Ti6TaAl5 (P2/m)

Ti6TaAl5 was derived from Ti6VAl5 (P2/m) by replacing V by Ta.

The geometry is from r2SCAN (VASP, 500 eV cutoff) under symmetry constraints. Single-point runs followed with AM05 (VASP). Values from the machine-learned potential MACE-MPA-0 follow a separate relaxation.

Computing times, on virtual CPUs of a shared Intel Xeon server
Method | k-points | One run
r2SCAN (VASP) | 7×6×5 | not given
r2SCAN (GPAW) | 7×6×5 | 7.5 min on 8 CPUs
AM05 (VASP) | 7×6×5 | not given
r2SCAN-L (VASP) | 7×6×5 | not given
r2SCAN+rVV10 (VASP) | 7×6×5 | not given
MACE-MPA-0 | n/a | under 1 s on 1 CPU
One run is the wall time to compute the 12-atom cell from scratch, at fixed geometry with those k-points, plus any analysis of its bands, orbitals and charges, which differs between methods.

The density of states is a broadened average over interpolated bands, and can be 20% or more from the value at the Fermi level itself.

{"space_group": "P2/m (No. 10)", "abc_angstrom": [4.758, 5.92, 6.998], "angles": [90, 96.24, 90], "sites": [["Al", "1e", 0.5, 0.5, 0], ["Al", "2m", 0.1536, 0, 0.3254], ["Al", "2n", 0.157, 0.5, 0.3377], ["Ti", "2i", 0, 0.2552, 0], ["Ti", "4o", 0.6525, 0.2504, 0.3338], ["Ta", "1d", 0.5, 0, 0]]}

At 0 K, MACE-MPA-0 finds no imaginary vibration in a supercell of 24 atoms.

Property | Method and value
Formation energy (eV/atom) | r2SCAN gives −0.365, MACE-MPA-0 gives −0.333
Volume per atom (Å³) | r2SCAN gives 16.33, MACE-MPA-0 gives 16.52
Bulk modulus (GPa) | MACE-MPA-0 gives 127
Density of states within 0.4 eV of E_F (states/eV per atom) | r2SCAN gives 0.77, AM05 gives 0.85

It has no band gap in r2SCAN, and the states at the Fermi level are mainly Ti d.